Relaxed structures: Cs2UO2Br4

In Cs2UO2Br4, every Br atom was replaced by Cl or I. Each began in the structure of Cs2UO2Br4, and the atoms and the lattice relaxed within its symmetry.

Cs2UO2Br4 (C2/m), relaxed in BEEF-vdW (VASP):
{"group": "C2/m", "cell": {"a": 12.782, "b": 8.307, "c": 6.306, "beta": 102.36}, "sites": [["Br", "8j", 0.0993, 0.2496, 0.7992], ["Cs", "4i", 0.1723, 0.5, 0.3309], ["O", "4i", 0.1143, 0, 0.2264], ["U", "2a", 0, 0, 0]]}

Cs2UO2Br4 (C2/m), relaxed in r2SCAN (our DFT code):
{"group": "C2/m", "cell": {"a": 12.437, "b": 8.106, "c": 6.148, "beta": 102.42}, "sites": [["Br", "8j", 0.1011, 0.2537, 0.7966], ["Cs", "4i", 0.1693, 0.5, 0.3283], ["O", "4i", 0.1151, 0, 0.2286], ["U", "2a", 0, 0, 0]]}

Cs2UO2I4 (C2/m), relaxed in BEEF-vdW (VASP):
{"group": "C2/m", "cell": {"a": 13.421, "b": 8.923, "c": 6.708, "beta": 103.87}, "sites": [["Cs", "4i", 0.1774, 0.5, 0.3408], ["I", "8j", 0.1002, 0.2528, 0.7985], ["O", "4i", 0.1102, 0, 0.2167], ["U", "2a", 0, 0, 0]]}
